Relaxed structures: CuFeCl3Br

One point defect at a time was put into CuFeCl3Br: Cl vacancy (site 3 of 3); Fe-on-Cu antisite; Br vacancy. The perfect cell has 24 atoms. Its lattice was held, and the atoms relaxed.

A neutral Cl vacancy (site 3 of 3) in CuFeCl3Br (P1), 24-atom cell, spin-polarized, relaxed in PBEsol:
23
Lattice="5.4715 5.5417 0.0046 -5.4854 5.5557 -0.0049 0.0281 -5.3279 10.1929" pbc="T T T"
Cu -0.011 5.481 0.016
Cl -1.413 4.234 1.238
Cl 1.488 1.256 1.257
Cl 1.359 6.762 1.275
Fe -2.666 5.543 2.493
Fe 1.761 6.281 3.38
Br -1.455 1.27 3.734
Br -1.26 6.997 3.736
Cl -3.922 4.28 3.8
Cl 1.371 4.181 3.879
Cu -2.693 2.824 5.012
Cu 2.787 2.889 5.092
Cl -1.252 -1.423 6.285
Cl -4.14 1.58 6.256
Cl 1.375 1.59 6.275
Cl -1.338 4.052 6.353
Fe 0.045 -2.679 7.538
Fe 0.033 2.8 7.541
Cl -1.175 1.486 8.832
Cl 4.316 1.491 8.813
Br 1.386 -1.317 8.89
Br 1.457 4.112 8.901
Cu -4.899 0.55 9.703

A neutral Fe-on-Cu antisite in CuFeCl3Br (P1), 24-atom cell, spin-polarized, relaxed in PBEsol:
24
Lattice="5.4715 5.5417 0.0046 -5.4854 5.5557 -0.0049 0.0281 -5.3279 10.1929" pbc="T T T"
Fe 0.015 0 0.049
Cl 1.436 1.275 1.227
Cl -1.416 4.284 1.205
Cl 1.43 6.813 1.194
Cl 4.1 4.283 1.276
Fe -2.711 5.499 2.506
Fe 2.681 5.579 2.518
Br -1.375 1.401 3.789
Cl -3.988 4.242 3.779
Cl 1.498 4.217 3.773
Br -1.384 6.953 3.773
Cu -2.735 2.888 5.073
Cu 2.742 2.871 5.082
Cl -4.136 1.649 6.328
Cl -1.33 4.129 6.327
Cl -1.339 -1.447 6.363
Cl 1.35 1.656 6.371
Fe 0.052 -2.64 7.571
Fe -0.031 2.871 7.571
Br 1.387 -1.251 8.889
Cl -1.225 1.606 8.911
Cl 4.307 1.554 8.907
Br 1.349 4.33 8.876
Cu 0.022 0.228 10.188

A neutral Br vacancy in CuFeCl3Br (P1), 24-atom cell, spin-polarized, relaxed in PBEsol:
23
Lattice="5.4715 5.5417 0.0046 -5.4854 5.5557 -0.0049 0.0281 -5.3279 10.1929" pbc="T T T"
Cu 0.033 5.518 0.003
Cu -0.04 0.19 0.101
Cl -1.3 4.155 1.205
Cl 4.054 4.344 1.241
Cl 1.542 1.238 1.284
Cl 1.386 6.786 1.306
Fe -3.429 4.649 1.45
Fe 2.761 5.575 2.544
Cl -3.966 4.049 3.513
Br -1.273 1.391 3.788
Cl 1.52 4.259 3.823
Cu -2.665 2.91 4.989
Cu 2.48 3.445 5.607
Cl -1.136 -1.25 6.345
Cl -4.1 1.716 6.279
Cl -1.284 4.096 6.352
Cl 1.456 1.753 6.527
Fe 0.11 -2.608 7.589
Fe -0.028 2.897 7.717
Cl 4.299 1.633 8.846
Br 1.477 -1.245 8.91
Cl -1.228 1.586 8.995
Br 1.388 4.277 9.153
